HfZr4Au (P4/mmm)

HfZr4Au was modelled from HfZr4Ag (P4/mmm) by replacing Ag by Au.

Our DFT code relaxed the cell in r2SCAN, with our DFT code's soft PAW datasets, plane waves to 500 eV, Gaussian smearing of 0.1 eV. That geometry also served for LDA+SOC (GPAW). A copy was also relaxed with the hybrid HSE06 (our DFT code) and PBEsol (our DFT code).

Computing times, on virtual CPUs of a shared AMD EPYC server
Method | k-points | One run
r2SCAN (our DFT code) | 12×12×3 | 45 s on 1 CPU
r2SCAN (VASP) | 12×12×3 | not given
PBEsol (our DFT code) | 12×12×3 | 29 s on 1 CPU
LDA+SOC (GPAW) | 12×12×3 | not given
v2-sregTM (VASP) | 12×12×3 | not given
LAK (VASP) | 12×12×3 | not given
HSE06 (our DFT code) | 10×10×3 | 40 s on 6 CPUs
One run is the wall time to compute the 6-atom cell from scratch, at fixed geometry with those k-points, plus any analysis of its bands, orbitals and charges, which differs between methods.

HSE06 tends to make a metal's bands too wide and its moments too large, so a GGA is often nearer to measurement. The density of states is a broadened average over interpolated bands, and can be 20% or more from the value at the Fermi level itself.

Formation energy (eV/atom): r2SCAN gives −0.191, HSE06 gives −0.160, PBEsol gives −0.198
Volume per atom (Å³): r2SCAN gives 22.01, HSE06 gives 22.13, PBEsol gives 21.13
Bulk modulus (GPa): HSE06 gives 106, PBEsol gives 112
Density of states at E_F (states/eV per atom): r2SCAN gives 1.04, HSE06 gives 0.88, PBEsol gives 1.06, LDA+SOC gives 1.15
Shear modulus (GPa): HSE06 gives 49, PBEsol gives 40
Debye temperature from elasticity (K): HSE06 gives 272, PBEsol gives 246
Highest phonon at Γ (cm⁻¹): r2SCAN gives 186, HSE06 gives 194, PBEsol gives 186

It has no band gap in r2SCAN, and the states at the Fermi level are mainly Zr d. It has none in HSE06 either. The machine-learned potential PET-OMAD-S disagrees on the shear modulus, giving 22 GPa.

At 0 K, r2SCAN finds no imaginary vibration at the zone centre.

{"space_group": "P4/mmm (No. 123)", "abc_angstrom": [3.223, 3.223, 12.715], "angles": [90, 90, 90], "sites": [["Zr", "2g", 0, 0, 0.3487], ["Zr", "2h", 0.5, 0.5, 0.1738], ["Au", "1d", 0.5, 0.5, 0.5], ["Hf", "1a", 0, 0, 0]]}